Relaxed structures: In2AsSb

Films of In2AsSb with (11-20) faces were cut to different thicknesses. Each has the bulk's composition, and bare surfaces. Indices refer to the conventional cell of the ordered crystal (R3m). On the cubic axes of the simpler crystal in which As and Sb aren't told apart, (11-20) is of the type {110}. The in-plane lattice was held at the bulk's, and all atoms relaxed.

The (11-20) surface of In2AsSb (R3m), 11.1 Å film, relaxed in PBEsol:
20
Lattice="7.7305 -0.0009 0 -2.5704 7.2818 0 0 0 21.9155" pbc="T T F"
Sb -1.344 6.469 6.075
As 3.785 2.741 6.415
In 6.097 3.83 6.935
In 3.638 0.209 7.128
In -2.511 7.138 8.575
Sb 0.132 2.652 8.706
In 2.796 3.586 8.726
As 2.715 6.272 8.786
As 3.948 2.657 10.958
In 6.444 3.525 10.958
Sb -1.202 6.33 10.958
In 1.499 7.247 10.958
As 2.715 6.272 13.129
Sb 0.132 2.652 13.209
In 2.796 3.586 13.189
In -2.511 7.138 13.34
In 3.638 0.209 14.787
In 6.097 3.83 14.98
As 3.785 2.741 15.501
Sb -1.344 6.469 15.84
